Relaxed structures from a DFT study of Er on Y's site in Y2O3 (Ia-3)

They can include metastable forms and reference structures, such as a clean host or a free molecule. Learned potentials proposed many of the starting structures, and made any amorphous part.

A periodic cell (ErO96Y63, charge -2), relaxed in r2SCAN:
160
Lattice="-10.6087 -10.6087 0 -10.6087 0 -10.6087 0 -10.6087 -10.6087" pbc="T T T"
Y -21.095 -21.094 -21.088
O -12.088 -11.98 -20.13
O -14.864 -14.411 -19.832
O -17.305 -16.944 -19.708
Y -13.608 -15.912 -18.567
Y -12.927 -10.604 -18.556
Y -10.457 -8.079 -18.311
Y -15.916 -13.264 -18.215
O -17.293 -14.858 -17.393
O -14.545 -11.66 -17.397
O -16.951 -19.727 -17.312
O -14.86 -17.401 -17.286
O -11.662 -12.117 -17.261
O -9.186 -9.674 -17.238
O -19.716 -17.309 -16.934
O -14.425 -14.539 -16.949
O -12.077 -9.249 -16.944
Y -13.264 -18.221 -15.91
Y -15.924 -15.925 -15.917
Y -10.602 -15.914 -15.902
Y -18.574 -13.61 -15.906
Y -13.264 -12.924 -15.904
Y -15.908 -10.601 -15.909
Y -10.615 -10.616 -15.876
Y -7.952 -8.322 -15.911
O -14.412 -19.838 -14.86
O -17.399 -17.294 -14.853
O -12.101 -14.543 -14.873
O -14.408 -9.232 -14.882
O -9.116 -12.005 -14.826
O -11.661 -17.404 -14.539
O -16.956 -14.425 -14.532
O -14.879 -12.101 -14.536
O -9.565 -9.117 -14.486
O -11.649 -6.8 -14.523
O -14.539 -16.955 -14.418
O -19.837 -14.865 -14.403
O -9.232 -14.889 -14.402
O -11.997 -11.682 -14.387
O -6.679 -9.57 -14.412
Y -15.912 -18.573 -13.604
Y -10.606 -13.271 -13.594
Y -18.22 -15.917 -13.258
Y -12.924 -15.91 -13.258
Y -13.6 -10.607 -13.265
Y -8.301 -10.609 -13.252
Y -12.917 -5.3 -13.259
Y -2.974 -10.603 -13.24
Y -10.605 -18.56 -12.924
Y -15.911 -13.264 -12.916
Y -5.298 -13.265 -12.911
Y -10.604 -7.953 -12.906
O -11.98 -20.134 -12.087
O -9.251 -16.949 -12.076
O -14.543 -14.879 -12.095
O -17.268 -11.661 -12.108
O -6.681 -11.653 -12.098
O -11.978 -9.565 -12.099
O -9.226 -6.349 -12.094
O -11.683 -14.391 -11.993
O -20.135 -12.092 -11.97
O -9.566 -12.103 -11.972
O -14.834 -9.116 -11.998
O -4.276 -9.125 -11.985
O -6.344 -6.804 -11.978
O -11.646 -3.813 -11.976
O -12.117 -17.268 -11.655
O -17.405 -14.544 -11.652
O -14.393 -11.998 -11.675
O -6.799 -14.53 -11.642
O -3.813 -11.981 -11.639
O -9.111 -9.231 -11.632
O -12.101 -6.68 -11.649
Y -10.614 -15.877 -10.615
Y -13.271 -13.6 -10.6
Y -18.561 -12.924 -10.592
Y -7.953 -12.91 -10.599
Y -15.879 -10.62 -10.604
Y -10.608 -10.607 -10.603
Y -5.307 -10.607 -10.604
Y -13.255 -8.299 -10.605
Y -2.662 -8.289 -10.611
Y -7.957 -7.609 -10.602
Y -10.609 -5.306 -10.602
Y -5.306 -5.299 -10.596
Y -13.244 -2.973 -10.596
Y -8.079 -18.318 -10.451
O -9.117 -14.486 -9.559
O -12.103 -11.977 -9.561
O -17.243 -9.212 -9.636
O -6.807 -9.228 -9.562
O -14.413 -6.679 -9.564
O -3.823 -6.672 -9.556
O -9.109 -3.963 -9.568
O -9.66 -17.228 -9.194
O -14.89 -14.407 -9.228
O -16.957 -12.068 -9.233
O -6.348 -12.099 -9.221
O -11.635 -9.11 -9.227
O -1.173 -9.089 -9.206
O -9.567 -6.806 -9.223
O -12.005 -14.832 -9.11
O -9.231 -11.634 -9.106
O -14.485 -9.564 -9.113
O -3.966 -9.575 -9.102
O -6.689 -6.348 -9.108
O -11.989 -4.275 -9.118
O -9.199 -1.155 -9.07
Y -10.609 -13.255 -8.296
Y -15.913 -7.956 -8.31
Y -5.304 -7.952 -8.296
Y -10.61 -2.657 -8.282
Er -18.317 -10.452 -8.076
Y -7.609 -10.607 -7.95
Y -8.318 -15.913 -7.948
Y -12.909 -10.604 -7.948
Y -8.301 -5.303 -7.946
Y -2.987 -5.3 -7.941
Y -10.607 -7.956 -7.603
Y -5.34 -2.615 -7.607
O -14.527 -11.648 -6.793
O -9.228 -9.568 -6.801
O -11.984 -6.345 -6.798
O -1.387 -6.317 -6.784
O -6.685 -4.266 -6.791
O -9.572 -14.416 -6.673
O -11.654 -12.103 -6.675
O -6.348 -9.113 -6.682
O -4.266 -6.798 -6.68
O -9.562 -3.824 -6.665
O -6.804 -11.984 -6.337
O -12.099 -9.227 -6.342
O -9.114 -6.689 -6.343
O -3.819 -3.917 -6.337
O -6.798 -1.382 -6.322
Y -13.264 -12.918 -5.293
Y -10.607 -10.61 -5.3
Y -7.953 -8.301 -5.298
Y -2.619 -7.614 -5.332
Y -5.3 -5.302 -5.294
Y -0.01 -5.326 -5.318
Y -7.947 -2.985 -5.296
Y -5.33 -0.013 -5.324
O -9.124 -11.992 -4.268
O -6.798 -6.686 -4.259
O -1.494 -3.92 -4.246
O -9.575 -9.109 -3.961
O -6.343 -3.82 -3.911
O -4.252 -1.495 -3.914
O -11.981 -11.645 -3.806
O -6.672 -9.562 -3.817
O -3.915 -6.345 -3.814
Y -10.603 -13.245 -2.967
Y -5.299 -7.947 -2.98
Y -8.289 -10.616 -2.655
Y -7.614 -5.338 -2.613
O -3.918 -4.253 -1.489
O -6.319 -6.792 -1.378
O -9.09 -9.211 -1.168
Y -5.323 -5.327 -0.004

A periodic cell (ErO96Y63, charge -1, atomic moments summing to 0.6 μB), relaxed in r2SCAN:
160
Lattice="-10.6087 -10.6087 0 -10.6087 0 -10.6087 0 -10.6087 -10.6087" pbc="T T T"
O -12.079 -11.971 -20.179
O -14.865 -14.417 -19.842
O -17.289 -16.957 -19.728
Y -13.592 -15.91 -18.573
Y -12.919 -10.607 -18.57
Y -15.911 -13.262 -18.225
Y -10.604 -7.953 -18.231
O -17.292 -14.868 -17.412
O -14.557 -11.644 -17.415
O -9.198 -9.492 -17.447
O -16.956 -19.746 -17.294
O -14.879 -17.411 -17.295
O -11.734 -12.121 -17.309
O -19.716 -17.268 -16.955
O -14.424 -14.538 -16.961
O -12.08 -9.239 -16.976
Y -10.515 -10.695 -16.007
Y -13.265 -18.223 -15.919
Y -15.911 -15.914 -15.921
Y -18.562 -13.606 -15.92
Y -13.265 -12.92 -15.912
Y -7.952 -8.297 -15.924
O -14.402 -19.831 -14.858
O -17.403 -17.286 -14.872
O -12.11 -14.546 -14.867
O -14.417 -9.23 -14.876
O -9.09 -11.999 -14.789
O -9.546 -9.127 -14.554
O -11.668 -17.423 -14.531
O -16.951 -14.414 -14.54
O -14.874 -12.095 -14.535
O -11.648 -6.795 -14.541
O -14.537 -16.951 -14.424
O -19.833 -14.868 -14.426
O -9.24 -14.868 -14.438
O -11.972 -11.664 -14.439
O -6.666 -9.559 -14.418
Y -15.91 -18.563 -13.606
Y -10.606 -13.259 -13.602
Y -18.217 -15.91 -13.264
Y -12.919 -15.912 -13.264
Y -13.587 -10.611 -13.275
Y -8.292 -10.601 -13.259
Y -2.99 -10.609 -13.26
Y -12.913 -5.303 -13.263
Y -10.603 -18.558 -12.923
Y -15.908 -13.255 -12.917
Y -5.303 -13.262 -12.93
Y -10.6 -7.964 -12.937
O -11.99 -20.155 -12.121
O -9.226 -16.944 -12.111
O -14.534 -14.869 -12.103
O -17.285 -11.645 -12.108
O -6.674 -11.65 -12.099
O -11.982 -9.564 -12.106
O -9.229 -6.345 -12.109
O -11.654 -14.419 -11.984
O -20.172 -12.097 -12.019
O -9.568 -12.104 -11.966
O -14.866 -9.114 -11.992
O -4.262 -9.113 -11.987
O -6.342 -6.792 -11.99
O -11.645 -3.807 -11.992
O -12.099 -17.284 -11.652
O -17.4 -14.53 -11.662
O -6.794 -14.531 -11.657
O -14.415 -11.982 -11.654
O -9.117 -9.225 -11.651
O -12.095 -6.681 -11.657
O -3.801 -11.985 -11.646
Y -7.95 -18.231 -10.609
Y -15.917 -15.904 -10.607
Y -10.602 -15.911 -10.615
Y -13.26 -13.602 -10.611
Y -18.562 -12.897 -10.615
Y -7.951 -12.914 -10.612
Y -15.928 -10.6 -10.595
Y -10.605 -10.606 -10.613
Y -5.299 -10.61 -10.613
Y -13.259 -8.298 -10.614
Y -2.65 -8.294 -10.614
Y -7.957 -7.607 -10.617
Y -10.608 -5.285 -10.596
Y -13.234 -2.99 -10.592
O -9.111 -14.53 -9.57
O -12.097 -11.987 -9.569
O -6.798 -9.23 -9.573
O -14.42 -6.684 -9.57
O -3.811 -6.678 -9.572
O -9.096 -3.91 -9.569
O -17.426 -9.248 -9.548
O -9.561 -17.398 -9.241
O -14.861 -14.419 -9.234
O -16.957 -12.1 -9.217
O -6.344 -12.101 -9.232
O -11.649 -9.115 -9.235
O -1.046 -9.101 -9.247
O -9.565 -6.799 -9.237
O -9.198 -0.972 -9.221
O -11.983 -14.869 -9.116
O -9.226 -11.648 -9.115
O -14.531 -9.566 -9.119
O -3.929 -9.559 -9.121
O -6.681 -6.354 -9.123
O -11.972 -4.252 -9.105
Y -10.603 -13.259 -8.307
Y -15.93 -7.977 -8.301
Y -5.302 -7.953 -8.306
Y -10.514 -2.574 -8.248
Y -8.299 -15.912 -7.963
Y -12.908 -10.608 -7.962
Y -7.607 -10.609 -7.961
Y -8.309 -5.31 -7.959
Y -2.995 -5.305 -7.958
Er -18.263 -10.687 -7.894
Y -10.608 -7.96 -7.615
Y -5.297 -2.644 -7.607
O -14.5 -11.65 -6.799
O -9.228 -9.575 -6.805
O -11.994 -6.368 -6.8
O -1.377 -6.34 -6.799
O -6.689 -4.257 -6.817
O -9.564 -14.414 -6.688
O -11.638 -12.103 -6.687
O -6.345 -9.115 -6.69
O -4.258 -6.798 -6.686
O -9.616 -3.925 -6.7
O -6.8 -11.987 -6.35
O -12.099 -9.235 -6.35
O -9.115 -6.714 -6.351
O -3.804 -3.925 -6.35
O -6.695 -1.375 -6.32
Y -8.027 -2.937 -5.399
Y -10.605 -15.912 -5.309
Y -13.254 -12.914 -5.307
Y -15.891 -10.601 -5.308
Y -10.604 -10.609 -5.309
Y -5.302 -10.607 -5.308
Y -7.952 -8.305 -5.309
Y -2.638 -7.625 -5.314
Y -10.611 -5.326 -5.3
Y -5.317 -5.285 -5.306
O -9.109 -11.985 -4.274
O -6.796 -6.681 -4.269
O -1.489 -3.925 -4.265
O -9.564 -9.113 -3.936
O -6.35 -3.794 -3.942
O -4.239 -1.49 -3.922
O -11.978 -11.649 -3.814
O -6.679 -9.564 -3.816
O -3.921 -6.346 -3.818
Y -10.604 -13.261 -3.005
Y -5.301 -7.952 -3.002
Y -8.299 -10.605 -2.66
Y -7.612 -5.282 -2.678
O -3.919 -4.258 -1.493
O -6.346 -6.793 -1.385
O -9.111 -9.218 -1.069
Y -10.607 -10.598 -0.021
Y -5.3 -5.304 -0.005

A periodic cell (ErO48Y31, charge +2), relaxed in HSE06:
80
Lattice="0 0 -10.6087 0 10.6087 0 10.6087 0 0" pbc="T T T"
O 3.857 1.388 -9.588
O 6.79 3.931 -9.562
O 9.177 9.226 -9.556
O 1.482 6.827 -9.513
O 9.506 1.533 -9.267
O 4.194 9.092 -9.252
O 1.042 3.861 -9.25
O 6.351 6.805 -9.23
O 6.671 1.037 -9.116
O 3.922 4.274 -9.131
O 9.228 6.343 -9.099
O 1.107 10.108 -8.517
Y 5.316 2.683 -8.314
Y 10.524 7.894 -8.219
Er 3.234 0 -7.956
Y 8.305 0 -7.956
Y 2.31 5.304 -7.956
Y 7.598 5.304 -7.956
Y 10.523 2.716 -7.693
Y 5.315 7.925 -7.597
O 1.106 0.5 -7.396
O 9.228 4.267 -6.811
O 3.922 6.334 -6.781
O 6.672 9.571 -6.797
O 4.193 1.517 -6.659
O 6.35 3.805 -6.681
O 1.041 6.748 -6.662
O 9.505 9.075 -6.646
O 9.178 1.382 -6.355
O 1.482 3.781 -6.4
O 6.79 6.678 -6.35
O 3.858 9.221 -6.323
Y 7.967 2.992 -5.304
Y 0.008 5.28 -5.285
Y 5.331 5.31 -5.299
Y 2.664 7.601 -5.292
Y 7.938 8.269 -5.288
Y 10.542 10.528 -5.26
Y 5.335 10.601 -5.265
Y 2.749 2.391 -5.203
O 6.819 1.376 -4.258
O 9.148 6.675 -4.253
O 3.836 3.937 -4.24
O 1.486 9.22 -4.23
O 1.071 1.48 -4.039
O 9.572 3.807 -3.931
O 4.276 6.792 -3.926
O 6.367 9.128 -3.92
O 3.951 1.069 -3.78
O 6.703 4.258 -3.814
O 1.395 6.337 -3.806
O 9.243 9.549 -3.798
Y 5.35 2.662 -2.971
Y 0.014 7.933 -2.973
Y 2.325 0.001 -2.651
Y 7.622 -0.001 -2.651
Y 3.018 5.303 -2.652
Y 8.314 5.305 -2.652
Y 0.015 2.677 -2.33
Y 5.351 7.946 -2.332
O 9.243 1.06 -1.505
O 1.395 4.273 -1.497
O 6.703 6.35 -1.488
O 3.95 9.539 -1.524
O 6.367 1.482 -1.384
O 4.276 3.818 -1.377
O 9.573 6.801 -1.372
O 1.072 9.128 -1.264
O 1.485 1.389 -1.072
O 9.147 3.933 -1.05
O 3.835 6.672 -1.064
O 6.818 9.233 -1.044
Y 2.749 8.218 -0.099
Y 5.333 0.008 -0.039
Y 10.541 0.08 -0.043
Y 7.938 2.34 -0.014
Y 2.664 3.008 -0.012
Y 0.007 5.328 -0.017
Y 5.33 5.3 -0.003
Y 7.967 7.617 0

A periodic cell (ErO48Y31), relaxed in HSE06:
80
Lattice="0 0 -10.6087 0 10.6087 0 10.6087 0 0" pbc="T T T"
O 3.814 1.382 -9.57
O 6.794 3.924 -9.569
O 1.489 6.686 -9.567
O 9.117 9.229 -9.567
O 9.564 1.491 -9.231
O 1.042 3.815 -9.231
O 6.347 6.796 -9.231
O 4.266 9.114 -9.235
O 6.684 1.043 -9.122
O 3.923 4.259 -9.12
O 9.226 6.348 -9.12
O 1.376 9.566 -9.123
Y 5.305 2.651 -8.307
Y 10.607 7.956 -8.307
Er 3.004 0 -7.958
Y 8.304 0.002 -7.959
Y 2.302 5.305 -7.959
Y 7.606 5.303 -7.959
Y 10.605 2.654 -7.611
Y 5.303 7.957 -7.611
O 1.375 1.045 -6.796
O 9.226 4.262 -6.796
O 3.924 6.348 -6.797
O 6.684 9.565 -6.798
O 4.264 1.496 -6.684
O 6.345 3.814 -6.686
O 1.041 6.794 -6.687
O 9.561 9.117 -6.688
O 1.489 3.922 -6.351
O 6.795 6.684 -6.351
O 9.118 1.38 -6.349
O 3.814 9.226 -6.349
Y 5.304 0.002 -5.308
Y 2.651 2.301 -5.306
Y 7.956 3.002 -5.307
Y -0.001 5.304 -5.306
Y 5.305 5.307 -5.305
Y 2.65 7.605 -5.306
Y 7.954 8.304 -5.305
Y 10.607 10.606 -5.306
O 6.794 1.381 -4.262
O 3.813 3.924 -4.264
O 9.117 6.685 -4.264
O 1.49 9.226 -4.261
O 1.04 1.489 -3.928
O 9.564 3.814 -3.926
O 4.26 6.796 -3.925
O 6.346 9.12 -3.926
O 3.924 1.042 -3.816
O 6.684 4.26 -3.815
O 1.378 6.347 -3.815
O 9.226 9.564 -3.815
Y 5.302 2.653 -3.004
Y 10.606 7.956 -3.002
Y 2.302 0 -2.655
Y 7.607 -0.001 -2.653
Y 2.998 5.304 -2.655
Y 8.303 5.306 -2.656
Y -0.001 2.653 -2.306
Y 5.305 7.957 -2.304
O 9.227 1.046 -1.495
O 1.378 4.263 -1.493
O 6.683 6.347 -1.493
O 3.923 9.566 -1.493
O 6.347 1.493 -1.384
O 4.26 3.815 -1.383
O 9.564 6.794 -1.383
O 1.041 9.119 -1.381
O 1.49 1.381 -1.047
O 9.116 3.925 -1.047
O 3.813 6.685 -1.046
O 6.795 9.227 -1.045
Y 5.305 -0.001 -0.003
Y 10.606 0.002 -0.004
Y 7.957 2.303 -0.002
Y 2.649 3.003 -0.003
Y 5.304 5.305 -0.002
Y 10.606 5.305 -0.001
Y 7.957 7.607 -0.003
Y 2.651 8.308 -0.003

A periodic cell (ErO48Y31, charge -1, net moment 1 μB), relaxed in HSE06:
80
Lattice="0 0 -10.6087 0 10.6087 0 10.6087 0 0" pbc="T T T"
Y 5.285 -0.001 -10.601
Y 10.6 5.318 -10.601
Y 7.969 7.609 -10.595
O 3.794 1.367 -9.567
O 6.783 3.923 -9.572
O 1.496 6.698 -9.57
O 9.127 9.235 -9.569
O 9.548 1.499 -9.249
O 1.037 3.817 -9.242
O 6.351 6.791 -9.232
O 4.259 9.099 -9.226
O 1.384 9.621 -9.24
O 6.672 1.044 -9.125
O 3.915 4.25 -9.128
O 9.23 6.346 -9.114
Y 5.278 2.634 -8.308
Y 0.086 8.029 -8.252
Y 2.286 5.296 -7.962
Y 7.609 5.303 -7.964
Y 8.295 10.605 -7.964
Er 2.943 10.519 -7.891
Y 10.594 2.652 -7.62
Y 5.305 7.956 -7.603
O 1.381 1.119 -6.82
O 9.208 4.245 -6.793
O 3.904 6.348 -6.814
O 6.686 9.57 -6.8
O 4.256 1.48 -6.679
O 6.331 3.805 -6.69
O 0.981 6.679 -6.702
O 9.482 9.097 -6.7
O 9.123 1.365 -6.37
O 6.785 6.676 -6.353
O 1.482 3.914 -6.349
O 3.924 9.215 -6.297
Y 2.572 7.666 -5.402
Y 0.076 10.524 -5.394
Y 5.32 0.008 -5.305
Y 2.645 2.307 -5.312
Y 7.952 2.985 -5.316
Y 5.284 5.318 -5.309
Y 10.597 5.282 -5.302
Y 7.948 8.298 -5.302
O 3.808 3.93 -4.266
O 9.103 6.67 -4.257
O 6.805 1.387 -4.249
O 1.505 9.218 -4.191
O 1.052 1.478 -3.945
O 9.54 3.796 -3.923
O 4.254 6.805 -3.939
O 6.356 9.124 -3.916
O 3.931 1.052 -3.812
O 6.674 4.263 -3.82
O 1.365 6.349 -3.835
O 9.236 9.548 -3.832
Y 5.299 2.656 -3.001
Y 10.604 7.955 -3.002
Y 2.302 0.007 -2.657
Y 2.991 5.324 -2.677
Y 8.292 5.302 -2.653
Y 7.617 10.603 -2.661
Y 10.607 2.65 -2.325
Y 5.299 7.954 -2.317
O 9.215 1.061 -1.513
O 1.373 4.27 -1.504
O 6.679 6.346 -1.49
O 3.924 9.565 -1.493
O 6.338 1.489 -1.383
O 4.255 3.819 -1.387
O 9.557 6.794 -1.38
O 1.03 9.118 -1.394
O 1.477 1.393 -1.065
O 3.811 6.686 -1.059
O 9.113 3.927 -1.047
O 6.796 9.229 -1.041
Y 10.594 0.004 -0.027
Y 7.945 2.309 -0.008
Y 2.646 2.993 -0.007
Y 5.294 5.308 -0.002
Y 2.644 8.316 -0.013

A periodic cell (ErO48Y31, charge -2), relaxed in HSE06:
80
Lattice="0 0 -10.6087 0 10.6087 0 10.6087 0 0" pbc="T T T"
Y 7.949 7.637 -10.604
Y 0.118 0.125 -10.49
Y 2.51 2.899 -10.447
O 3.978 1.414 -9.682
O 6.78 3.94 -9.575
O 1.486 6.7 -9.582
O 9.122 9.25 -9.539
O 9.451 1.521 -9.221
O 0.925 3.988 -9.203
O 6.322 6.819 -9.237
O 4.25 9.151 -9.248
O 6.69 1.036 -9.122
O 3.889 4.272 -9.116
O 9.199 6.378 -9.136
O 1.389 9.462 -9.094
Y 5.299 2.658 -8.336
Y 10.595 7.96 -8.303
Er 2.888 0.179 -8.102
Y 8.293 0.008 -7.958
Y 2.272 5.31 -7.961
Y 7.602 5.318 -7.963
Y 0.163 2.519 -7.716
Y 5.253 7.995 -7.615
O 9.202 4.307 -6.794
O 3.907 6.356 -6.797
O 6.671 9.565 -6.803
O 4.259 1.503 -6.722
O 6.342 3.823 -6.701
O 1.032 6.791 -6.68
O 9.545 9.105 -6.668
O 1.407 0.932 -6.629
O 9.135 1.368 -6.355
O 6.769 6.696 -6.352
O 1.492 3.9 -6.347
O 3.807 9.218 -6.317
Y 7.98 3.005 -5.352
Y 2.647 2.282 -5.31
Y 5.286 5.299 -5.321
Y 10.594 5.28 -5.333
Y 2.644 7.615 -5.304
Y 7.941 8.3 -5.308
Y 5.272 10.606 -5.342
Y 10.589 10.607 -5.275
O 6.803 1.381 -4.286
O 3.81 3.92 -4.266
O 9.11 6.684 -4.267
O 1.47 9.209 -4.242
O 1.025 1.497 -3.918
O 9.553 3.816 -3.936
O 4.256 6.783 -3.926
O 6.339 9.123 -3.936
O 3.926 1.043 -3.829
O 6.683 4.268 -3.838
O 1.37 6.335 -3.803
O 9.212 9.54 -3.793
Y 5.304 2.656 -3.006
Y 0.003 7.962 -2.983
Y 7.624 0.015 -2.658
Y 8.288 5.311 -2.665
Y 2.304 10.603 -2.662
Y 2.994 5.269 -2.627
Y 10.605 2.659 -2.315
Y 5.298 7.955 -2.32
O 9.239 1.077 -1.485
O 1.357 4.264 -1.473
O 6.672 6.353 -1.498
O 3.939 9.559 -1.512
O 6.365 1.482 -1.409
O 4.296 3.826 -1.405
O 9.528 6.827 -1.395
O 1.068 9.133 -1.368
O 1.51 1.397 -1.158
O 9.095 3.951 -1.061
O 3.804 6.685 -1.054
O 6.815 9.225 -1.08
Y 7.946 2.315 -0.015
Y 5.268 5.287 -0.013
Y 10.596 5.345 -0.02
Y 2.649 8.306 0.001
Y 5.333 10.598 -0.01

A periodic cell (ErO48Y31, charge +1, net moment 1 μB), relaxed in HSE06:
80
Lattice="0 0 -10.6087 0 10.6087 0 10.6087 0 0" pbc="T T T"
O 3.83 1.387 -9.566
O 6.791 3.927 -9.574
O 9.137 9.219 -9.563
O 1.474 6.765 -9.549
O 9.564 1.487 -9.255
O 1.043 3.845 -9.239
O 6.336 6.802 -9.237
O 4.185 9.109 -9.237
O 6.683 1.04 -9.129
O 3.92 4.269 -9.128
O 9.21 6.329 -9.123
O 1.327 9.635 -8.967
Y 5.314 2.668 -8.317
Y 10.527 7.881 -8.261
Y 8.303 0.001 -7.96
Y 2.306 5.308 -7.954
Y 7.596 5.295 -7.954
Er 3.104 0.04 -7.908
Y 10.603 2.656 -7.631
Y 5.301 7.943 -7.604
O 1.379 0.991 -6.864
O 9.23 4.259 -6.805
O 3.917 6.349 -6.793
O 6.683 9.562 -6.805
O 4.283 1.504 -6.673
O 6.35 3.812 -6.692
O 1.032 6.776 -6.678
O 9.552 9.107 -6.682
O 9.129 1.378 -6.363
O 1.492 3.901 -6.365
O 6.79 6.684 -6.355
O 3.839 9.23 -6.332
Y 2.661 2.309 -5.303
Y 7.959 2.996 -5.312
Y 0.002 5.289 -5.299
Y 5.305 5.299 -5.31
Y 2.652 7.609 -5.302
Y 7.953 8.296 -5.303
Y 5.326 10.605 -5.29
Y 10.604 10.597 -5.307
O 6.802 1.379 -4.26
O 3.808 3.912 -4.272
O 9.126 6.683 -4.263
O 1.49 9.227 -4.243
O 1.049 1.491 -3.948
O 9.562 3.811 -3.93
O 4.26 6.786 -3.93
O 6.361 9.117 -3.926
O 3.927 1.043 -3.814
O 6.683 4.258 -3.821
O 1.383 6.346 -3.814
O 9.236 9.563 -3.815
Y 5.309 2.653 -3.003
Y 10.607 7.948 -3
Y 2.313 0.006 -2.659
Y 3.001 5.287 -2.674
Y 8.3 5.303 -2.662
Y 7.607 10.607 -2.664
Y 0.004 2.667 -2.322
Y 5.326 7.948 -2.333
O 9.223 1.051 -1.507
O 1.381 4.265 -1.496
O 6.683 6.348 -1.498
O 3.935 9.547 -1.511
O 6.346 1.486 -1.384
O 4.257 3.813 -1.386
O 9.56 6.798 -1.384
O 1.057 9.111 -1.328
O 9.124 3.927 -1.051
O 3.812 6.679 -1.061
O 1.475 1.376 -1.049
O 6.796 9.231 -1.046
Y 10.542 0.025 -0.071
Y 2.712 8.245 -0.075
Y 5.306 0.009 -0.019
Y 7.944 2.317 -0.009
Y 2.651 3.001 -0.003
Y 5.312 5.294 -0.008
Y 10.601 5.307 -0.02
Y 7.947 7.606 -0.012

A periodic cell (ErO48Y31, charge +2), relaxed in DD-RSH-CAM:
80
Lattice="0 0 -10.6087 0 10.6087 0 10.6087 0 0" pbc="T T T"
Y 7.965 7.619 -10.606
O 3.86 1.391 -9.584
O 6.783 3.923 -9.556
O 9.183 9.227 -9.553
O 1.48 6.832 -9.511
O 9.503 1.533 -9.262
O 4.179 9.098 -9.252
O 1.041 3.868 -9.246
O 6.356 6.796 -9.224
O 6.674 1.04 -9.118
O 3.918 4.271 -9.134
O 9.227 6.348 -9.105
O 1.099 10.121 -8.5
Y 5.314 2.681 -8.315
Y 10.523 7.893 -8.222
Er 3.223 0 -7.956
Y 2.306 5.304 -7.956
Y 7.597 5.306 -7.956
Y 8.303 10.607 -7.956
Y 10.525 2.715 -7.689
Y 5.315 7.928 -7.597
O 1.099 0.486 -7.412
O 9.227 4.259 -6.808
O 3.917 6.339 -6.778
O 6.673 9.57 -6.793
O 4.18 1.51 -6.66
O 6.357 3.812 -6.688
O 1.042 6.741 -6.666
O 9.504 9.077 -6.649
O 9.182 1.381 -6.36
O 1.48 3.778 -6.399
O 6.782 6.685 -6.355
O 3.859 9.218 -6.329
Y 7.965 2.99 -5.305
Y 0.008 5.28 -5.285
Y 5.33 5.309 -5.304
Y 2.666 7.596 -5.289
Y 7.941 8.275 -5.294
Y 10.541 10.524 -5.262
Y 5.334 10.599 -5.266
Y 2.755 2.397 -5.194
O 6.814 1.376 -4.255
O 3.844 3.937 -4.232
O 9.153 6.679 -4.248
O 1.479 9.214 -4.23
O 1.081 1.47 -4.036
O 9.569 3.811 -3.928
O 4.277 6.784 -3.924
O 6.372 9.133 -3.919
O 3.95 1.073 -3.78
O 6.706 4.254 -3.822
O 1.399 6.339 -3.814
O 9.243 9.548 -3.805
Y 5.353 2.659 -2.97
Y 0.017 7.932 -2.977
Y 2.319 -0.001 -2.652
Y 7.622 0.001 -2.652
Y 3.019 5.305 -2.651
Y 8.315 5.304 -2.651
Y 0.015 2.676 -2.326
Y 5.351 7.95 -2.333
O 9.243 1.06 -1.498
O 1.399 4.268 -1.491
O 6.706 6.356 -1.481
O 3.95 9.537 -1.522
O 6.371 1.475 -1.384
O 4.276 3.824 -1.379
O 9.568 6.798 -1.376
O 1.08 9.14 -1.266
O 1.48 1.395 -1.074
O 9.154 3.93 -1.054
O 3.845 6.671 -1.07
O 6.815 9.232 -1.05
Y 2.754 8.211 -0.111
Y 5.335 0.009 -0.035
Y 10.542 0.086 -0.04
Y 7.94 2.333 -0.009
Y 2.666 3.013 -0.013
Y 0.01 5.33 -0.02
Y 5.331 5.299 0

A periodic cell (ErO48Y31), relaxed in DD-RSH-CAM:
80
Lattice="0 0 -10.6087 0 10.6087 0 10.6087 0 0" pbc="T T T"
O 3.828 1.389 -9.573
O 6.786 3.921 -9.567
O 1.481 6.689 -9.564
O 9.123 9.225 -9.564
O 9.561 1.483 -9.227
O 1.045 3.823 -9.227
O 6.351 6.787 -9.228
O 4.266 9.117 -9.236
O 6.687 1.046 -9.13
O 3.92 4.256 -9.128
O 9.221 6.349 -9.128
O 1.373 9.558 -9.137
Y 5.306 2.652 -8.309
Y 10.605 7.954 -8.31
Er 3.005 0 -7.958
Y 8.306 0.002 -7.959
Y 2.299 5.305 -7.959
Y 7.604 5.302 -7.959
Y 10.602 2.656 -7.608
Y 5.305 7.956 -7.609
O 1.373 1.053 -6.782
O 9.222 4.261 -6.787
O 3.921 6.35 -6.789
O 6.687 9.562 -6.79
O 4.264 1.494 -6.682
O 6.348 3.822 -6.689
O 1.044 6.786 -6.69
O 9.558 9.125 -6.691
O 9.124 1.384 -6.352
O 1.481 3.919 -6.354
O 6.788 6.687 -6.354
O 3.828 9.219 -6.346
Y 5.306 0.004 -5.307
Y 2.65 2.3 -5.303
Y 7.956 3.006 -5.306
Y -0.001 5.304 -5.306
Y 5.306 5.307 -5.304
Y 2.65 7.601 -5.305
Y 7.954 8.307 -5.305
Y 10.604 10.606 -5.304
O 6.788 1.386 -4.258
O 3.822 3.922 -4.261
O 9.125 6.688 -4.261
O 1.481 9.223 -4.258
O 1.043 1.481 -3.923
O 9.561 3.822 -3.922
O 4.257 6.788 -3.921
O 6.349 9.127 -3.923
O 3.92 1.046 -3.823
O 6.687 4.258 -3.822
O 1.381 6.35 -3.822
O 9.222 9.56 -3.822
Y 5.302 2.654 -3.007
Y 10.606 7.955 -3.005
Y 2.299 0 -2.655
Y 7.604 -0.001 -2.653
Y 3.001 5.304 -2.655
Y 8.306 5.306 -2.656
Y -0.001 2.654 -2.303
Y 5.306 7.957 -2.302
O 9.222 1.05 -1.488
O 1.381 4.261 -1.486
O 6.687 6.35 -1.485
O 3.92 9.562 -1.486
O 6.35 1.486 -1.387
O 4.257 3.824 -1.386
O 9.561 6.785 -1.386
O 1.043 9.126 -1.387
O 9.124 3.921 -1.051
O 3.822 6.688 -1.05
O 1.481 1.384 -1.05
O 6.789 9.223 -1.049
Y 10.603 0.001 -0.006
Y 7.957 2.3 -0.002
Y 2.649 3.007 -0.005
Y 5.304 5.305 -0.002
Y 10.606 5.304 -0.001
Y 7.957 7.604 -0.004
Y 2.651 8.308 -0.005
Y 5.307 10.607 -0.005
